Ru4Rh2CoCuAl8 (Cmmm)

This crystal was modelled from Ru2RhNiAl4 (Cmmm; itself made from RuAl by substitution) by replacing 50% of the Ni by Co in an ordered pattern, then replacing Ni by Cu.

The geometry is from PBEsol (VASP, 500 eV cutoff) under symmetry constraints. Values from the machine-learned potential SevenNet-l3i5 follow a separate relaxation.

Computing times, on virtual CPUs of a shared server
Method | k-points | One run
PBEsol (VASP) | 6×5×6 | 2.8 min on 6 CPUs
SevenNet-l3i5 | n/a | 1.5 s on 1 CPU
One run is the wall time to compute the 16-atom cell from scratch, at fixed geometry with those k-points, plus any analysis of its bands, orbitals and charges, which differs between methods.

The density of states is a broadened average over interpolated bands, and can be 20% or more from the value at the Fermi level itself. The properties listed below are for a state with no moment on Co.

The crystal is orthorhombic (Cmmm). Its primitive cell in fractional coordinates:
a, b, c = 5.947, 5.964, 6.555 Å; α, β, γ = 90°, 63.03°, 90°
Al 0.8771 0.0046 0.7442
Al 0.8771 0.4954 0.7442
Al 0.3787 0.0046 0.7442
Al 0.3787 0.4954 0.7442
Al 0.1229 0.0046 0.2558
Al 0.1229 0.4954 0.2558
Al 0.6213 0.0046 0.2558
Al 0.6213 0.4954 0.2558
Co 0 0.25 0
Cu 0 0.75 0
Ru 0.2467 0.25 0.5065
Ru 0.2456 0.75 0.5088
Ru 0.7533 0.25 0.4935
Ru 0.7544 0.75 0.4912
Rh 0.5 0.25 0
Rh 0.5 0.75 0

Method | Formation energy (eV/atom) | Volume per atom (Å³) | Bulk modulus (GPa) | Density of states within 0.4 eV of E_F (states/eV per atom)
PBEsol | −0.733 | 12.95 | n/a | 0.38
SevenNet-l3i5 | −0.772 | 13.39 | 189 | n/a

It has no band gap in PBEsol.

At 0 K, SevenNet-l3i5 finds no imaginary vibration at the zone centre.